Relaxed structures: Be3ZnSeTe3

In Be3ZnSeTe3, every Zn atom was replaced by Mg or Cd. Each began in the structure of Be3ZnSeTe3, and the atoms and the lattice relaxed within its symmetry.

Be3ZnSeTe3 (R3m), relaxed in r2SCAN+rVV10 (our DFT code):
{"group": "R3m", "cell": {"a": 3.987, "c": 39.177}, "sites": [["Be", "3a", 0, 0, 0.0038], ["Be", "3a", 0, 0, 0.4937], ["Be", "3a", 0, 0, 0.7539], ["Se", "3a", 0, 0, 0.8107], ["Te", "3a", 0, 0, 0.0659], ["Te", "3a", 0, 0, 0.3164], ["Te", "3a", 0, 0, 0.5556], ["Zn", "3a", 0, 0, 0.2501]]}

Be3ZnSeTe3 (R3m), relaxed in TM (VASP):
{"group": "R3m", "cell": {"a": 3.962, "c": 39.049}, "sites": [["Be", "3a", 0, 0, 0.2461], ["Be", "3a", 0, 0, 0.5066], ["Be", "3a", 0, 0, 0.996], ["Se", "3a", 0, 0, 0.1894], ["Te", "3a", 0, 0, 0.4447], ["Te", "3a", 0, 0, 0.6834], ["Te", "3a", 0, 0, 0.934], ["Zn", "3a", 0, 0, 0.7498]]}

Be3MgSeTe3 (R3m), relaxed in r2SCAN (our DFT code):
{"group": "R3m", "cell": {"a": 4.031, "c": 40.458}, "sites": [["Be", "3a", 0, 0, 0.0066], ["Be", "3a", 0, 0, 0.4916], ["Be", "3a", 0, 0, 0.754], ["Mg", "3a", 0, 0, 0.2507], ["Se", "3a", 0, 0, 0.809], ["Te", "3a", 0, 0, 0.0668], ["Te", "3a", 0, 0, 0.3196], ["Te", "3a", 0, 0, 0.5516]]}

Be3MgSeTe3 (R3m), relaxed in PBEsol (our DFT code):
{"group": "R3m", "cell": {"a": 3.99, "c": 40.274}, "sites": [["Be", "3a", 0, 0, 0.0069], ["Be", "3a", 0, 0, 0.4911], ["Be", "3a", 0, 0, 0.754], ["Mg", "3a", 0, 0, 0.251], ["Se", "3a", 0, 0, 0.8089], ["Te", "3a", 0, 0, 0.0669], ["Te", "3a", 0, 0, 0.3201], ["Te", "3a", 0, 0, 0.551]]}

Be3MgSeTe3 (R3m), relaxed in r2SCAN+rVV10 (our DFT code):
{"group": "R3m", "cell": {"a": 4.014, "c": 40.351}, "sites": [["Be", "3a", 0, 0, 0.246], ["Be", "3a", 0, 0, 0.5085], ["Be", "3a", 0, 0, 0.9933], ["Mg", "3a", 0, 0, 0.7492], ["Se", "3a", 0, 0, 0.191], ["Te", "3a", 0, 0, 0.4485], ["Te", "3a", 0, 0, 0.6804], ["Te", "3a", 0, 0, 0.9332]]}

Be3MgSeTe3 (R3m), relaxed in TM (VASP):
{"group": "R3m", "cell": {"a": 3.987, "c": 40.266}, "sites": [["Be", "3a", 0, 0, 0.246], ["Be", "3a", 0, 0, 0.5088], ["Be", "3a", 0, 0, 0.9931], ["Mg", "3a", 0, 0, 0.749], ["Se", "3a", 0, 0, 0.1911], ["Te", "3a", 0, 0, 0.4489], ["Te", "3a", 0, 0, 0.68], ["Te", "3a", 0, 0, 0.9331]]}

Be3CdSeTe3 (R3m), relaxed in PBEsol (our DFT code):
{"group": "R3m", "cell": {"a": 4.011, "c": 40.287}, "sites": [["Be", "3a", 0, 0, 0.0068], ["Be", "3a", 0, 0, 0.4908], ["Be", "3a", 0, 0, 0.7537], ["Cd", "3a", 0, 0, 0.2523], ["Se", "3a", 0, 0, 0.8086], ["Te", "3a", 0, 0, 0.0668], ["Te", "3a", 0, 0, 0.3205], ["Te", "3a", 0, 0, 0.5504]]}

Be3CdSeTe3 (R3m), relaxed in r2SCAN+rVV10 (our DFT code):
{"group": "R3m", "cell": {"a": 4.031, "c": 40.521}, "sites": [["Be", "3a", 0, 0, 0.2462], ["Be", "3a", 0, 0, 0.509], ["Be", "3a", 0, 0, 0.9932], ["Cd", "3a", 0, 0, 0.7478], ["Se", "3a", 0, 0, 0.1915], ["Te", "3a", 0, 0, 0.4496], ["Te", "3a", 0, 0, 0.6796], ["Te", "3a", 0, 0, 0.9332]]}

Be3CdSeTe3 (R3m), relaxed in TM (VASP):
{"group": "R3m", "cell": {"a": 3.998, "c": 40.486}, "sites": [["Be", "3a", 0, 0, 0.0072], ["Be", "3a", 0, 0, 0.4905], ["Be", "3a", 0, 0, 0.7537], ["Cd", "3a", 0, 0, 0.2527], ["Se", "3a", 0, 0, 0.8083], ["Te", "3a", 0, 0, 0.0668], ["Te", "3a", 0, 0, 0.3208], ["Te", "3a", 0, 0, 0.5499]]}

Be3CdSeTe3 (R3m), held on the lattice of Be3ZnSeTe3, relaxed in r2SCAN (our DFT code):
{"group": "R3m", "cell": {"a": 4.003, "c": 39.314}, "sites": [["Be", "3a", 0, 0, 0.0066], ["Be", "3a", 0, 0, 0.4904], ["Be", "3a", 0, 0, 0.7535], ["Cd", "3a", 0, 0, 0.2522], ["Se", "3a", 0, 0, 0.8089], ["Te", "3a", 0, 0, 0.0671], ["Te", "3a", 0, 0, 0.321], ["Te", "3a", 0, 0, 0.5504]]}

Be3CdSeTe3 (R3m), held on the lattice of Be3ZnSeTe3, relaxed in PBEsol (our DFT code):
{"group": "R3m", "cell": {"a": 3.968, "c": 39.006}, "sites": [["Be", "3a", 0, 0, 0.0065], ["Be", "3a", 0, 0, 0.4901], ["Be", "3a", 0, 0, 0.7534], ["Cd", "3a", 0, 0, 0.2524], ["Se", "3a", 0, 0, 0.809], ["Te", "3a", 0, 0, 0.0672], ["Te", "3a", 0, 0, 0.3211], ["Te", "3a", 0, 0, 0.5503]]}

Be3CdSeTe3 (R3m), held on the lattice of Be3ZnSeTe3, relaxed in r2SCAN+rVV10 (our DFT code):
{"group": "R3m", "cell": {"a": 3.987, "c": 39.177}, "sites": [["Be", "3a", 0, 0, 0.2465], ["Be", "3a", 0, 0, 0.5097], ["Be", "3a", 0, 0, 0.9935], ["Cd", "3a", 0, 0, 0.7477], ["Se", "3a", 0, 0, 0.1911], ["Te", "3a", 0, 0, 0.4497], ["Te", "3a", 0, 0, 0.679], ["Te", "3a", 0, 0, 0.9329]]}

Be3CdSeTe3 (R3m), held on the lattice of Be3ZnSeTe3, relaxed in TM (VASP):
{"group": "R3m", "cell": {"a": 3.957, "c": 39.13}, "sites": [["Be", "3a", 0, 0, 0.0068], ["Be", "3a", 0, 0, 0.4898], ["Be", "3a", 0, 0, 0.7534], ["Cd", "3a", 0, 0, 0.2528], ["Se", "3a", 0, 0, 0.8088], ["Te", "3a", 0, 0, 0.0672], ["Te", "3a", 0, 0, 0.3214], ["Te", "3a", 0, 0, 0.5498]]}
